Al2LiAgO4 (P-6m2)

This crystal was derived from YCuO2 (P63/mmc) by making a 1 + 1 superlattice of Cu and Ag (0001) planes, then replacing Y by Al, then replacing Cu by Li.

Method
Structure relaxed by r2SCAN in the program VASP. Also run on that structure: the hybrid HSE06 (Quantum ESPRESSO) and RPA@r2SCAN (VASP). Relaxed separately: PBEsol (VASP).

Computing times, on virtual CPUs of a shared Intel Xeon server
Method | k-points | One run
r2SCAN (VASP) | 10×10×2 | not given
PBEsol (VASP) | 10×10×2 | not given
r2SCAN+D4 (VASP) | 10×10×2 | not given
HSE06 (Quantum ESPRESSO) | 6×6×1 | 5 min on 16 CPUs
HSE12s (VASP) | 6×6×1 | not given
RPA@r2SCAN (VASP) | n/a | not given
One run is the wall time to compute the 8-atom cell from scratch, at fixed geometry with those k-points, plus any analysis of its bands, orbitals and charges, which differs between methods. The RPA's time for a cell covers about twenty starts of its program, on the primitive cell and several k-meshes, which count as one run.

A machine-learned potential finds that this structure, once disturbed, distorts and gains at least 80 meV per atom. The RPA's numerical error is about 5 meV per atom in a crystal with a clear gap and 15 in one without, or at times three times that, so it doesn't resolve smaller differences.

Structure
The crystal is hexagonal, P-6m2 (No. 187), with a = 2.872 Å, c = 11.602 Å. Its sites are O 2i (2/3, 1/3, 0.1820), 2h (1/3, 2/3, 0.3485); Ag 1e (2/3, 1/3, 0); Li 1d (1/3, 2/3, 1/2); Al 2g (0, 0, 0.2639). Al has 6 O at 1.91 to 1.93 Å.

Properties
Method | Band gap (eV) | Formation energy (eV/atom) | Volume per atom (Å³) | Harmonic-mean electron mass (m_e)
r2SCAN | 2.49 | −2.511 | 10.36 | 0.651
HSE06 | 3.43 | n/a | n/a | n/a
PBEsol | 2.05 | −2.335 | 10.37 | 0.531
RPA@r2SCAN | n/a | −2.517 | n/a | n/a

In r2SCAN the gap is indirect; the valence edge is mainly Ag d and O p. AK13 in the program VASP disagrees on the harmonic-mean electron mass, giving 2.348 m_e.

Stability
At 0 K, PBEsol finds a vibration that is very soft or unstable.